Relaxed structures: Y2CoGa8

In Y2CoGa8, every Ga atom was replaced by Al, In or Sn. Each began in the structure of Y2CoGa8, and the atoms and the lattice relaxed within its symmetry.

Y2CoGa8 (P4/mmm), relaxed in r2SCAN+rVV10 (our DFT code):
{"group": "P4/mmm", "cell": {"a": 4.183, "c": 11.01}, "sites": [["Co", "1a", 0, 0, 0], ["Ga", "2e", 0, 0.5, 0.5], ["Ga", "2h", 0.5, 0.5, 0.3028], ["Ga", "4i", 0, 0.5, 0.1152], ["Y", "2g", 0, 0, 0.3055]]}

Y2CoGa8 (P4/mmm), relaxed in PBEsol (CP2K):
{"group": "P4/mmm", "cell": {"a": 4.185, "c": 10.995}, "sites": [["Co", "1a", 0, 0, 0], ["Ga", "2e", 0, 0.5, 0.5], ["Ga", "2h", 0.5, 0.5, 0.3043], ["Ga", "4i", 0, 0.5, 0.1163], ["Y", "2g", 0, 0, 0.3055]]}

Y2CoAl8 (P4/mmm), relaxed in r2SCAN+rVV10 (our DFT code):
{"group": "P4/mmm", "cell": {"a": 4.19, "c": 11.096}, "sites": [["Al", "2e", 0, 0.5, 0.5], ["Al", "2h", 0.5, 0.5, 0.3055], ["Al", "4i", 0, 0.5, 0.1151], ["Co", "1a", 0, 0, 0], ["Y", "2g", 0, 0, 0.3065]]}

Y2CoAl8 (P4/mmm), relaxed in PBEsol (CP2K):
{"group": "P4/mmm", "cell": {"a": 4.197, "c": 11.112}, "sites": [["Al", "2e", 0, 0.5, 0.5], ["Al", "2h", 0.5, 0.5, 0.3057], ["Al", "4i", 0, 0.5, 0.1159], ["Co", "1a", 0, 0, 0], ["Y", "2g", 0, 0, 0.3067]]}

Y2CoIn8 (P4/mmm), relaxed in PBE (our DFT code):
{"group": "P4/mmm", "cell": {"a": 4.607, "c": 12.221}, "sites": [["Co", "1a", 0, 0, 0], ["In", "2e", 0, 0.5, 0.5], ["In", "2h", 0.5, 0.5, 0.308], ["In", "4i", 0, 0.5, 0.1186], ["Y", "2g", 0, 0, 0.3062]]}

Y2CoIn8 (P4/mmm), relaxed in r2SCAN+rVV10 (our DFT code):
{"group": "P4/mmm", "cell": {"a": 4.54, "c": 12.048}, "sites": [["Co", "1a", 0, 0, 0], ["In", "2e", 0, 0.5, 0.5], ["In", "2h", 0.5, 0.5, 0.3069], ["In", "4i", 0, 0.5, 0.1183], ["Y", "2g", 0, 0, 0.3068]]}

Y2CoIn8 (P4/mmm), relaxed in PBEsol (CP2K):
{"group": "P4/mmm", "cell": {"a": 4.541, "c": 12.031}, "sites": [["Co", "1a", 0, 0, 0], ["In", "2e", 0, 0.5, 0.5], ["In", "2h", 0.5, 0.5, 0.3079], ["In", "4i", 0, 0.5, 0.1191], ["Y", "2g", 0, 0, 0.3067]]}

Y2CoSn8 (P4/mmm), relaxed in r2SCAN+rVV10 (our DFT code):
{"group": "P4/mmm", "cell": {"a": 4.591, "c": 12.401}, "sites": [["Co", "1a", 0, 0, 0], ["Sn", "2e", 0, 0.5, 0.5], ["Sn", "2h", 0.5, 0.5, 0.3037], ["Sn", "4i", 0, 0.5, 0.1182], ["Y", "2g", 0, 0, 0.3116]]}

Y2CoSn8 (P4/mmm), relaxed in PBEsol (CP2K):
{"group": "P4/mmm", "cell": {"a": 4.65, "c": 12.572}, "sites": [["Co", "1a", 0, 0, 0], ["Sn", "2e", 0, 0.5, 0.5], ["Sn", "2h", 0.5, 0.5, 0.306], ["Sn", "4i", 0, 0.5, 0.1191], ["Y", "2g", 0, 0, 0.3114]]}

Y2CoAl8 (P4/mmm), held on the lattice of Y2CoGa8, relaxed in PBE (our DFT code):
{"group": "P4/mmm", "cell": {"a": 4.245, "c": 11.15}, "sites": [["Al", "2e", 0, 0.5, 0.5], ["Al", "2h", 0.5, 0.5, 0.3054], ["Al", "4i", 0, 0.5, 0.1157], ["Co", "1a", 0, 0, 0], ["Y", "2g", 0, 0, 0.3068]]}

Y2CoAl8 (P4/mmm), held on the lattice of Y2CoGa8, relaxed in r2SCAN+rVV10 (our DFT code):
{"group": "P4/mmm", "cell": {"a": 4.183, "c": 11.009}, "sites": [["Al", "2e", 0, 0.5, 0.5], ["Al", "2h", 0.5, 0.5, 0.3058], ["Al", "4i", 0, 0.5, 0.1156], ["Co", "1a", 0, 0, 0], ["Y", "2g", 0, 0, 0.3067]]}

Y2CoAl8 (P4/mmm), held on the lattice of Y2CoGa8, relaxed in PBEsol (CP2K):
{"group": "P4/mmm", "cell": {"a": 4.185, "c": 10.994}, "sites": [["Al", "2e", 0, 0.5, 0.5], ["Al", "2h", 0.5, 0.5, 0.3061], ["Al", "4i", 0, 0.5, 0.1165], ["Co", "1a", 0, 0, 0], ["Y", "2g", 0, 0, 0.307]]}
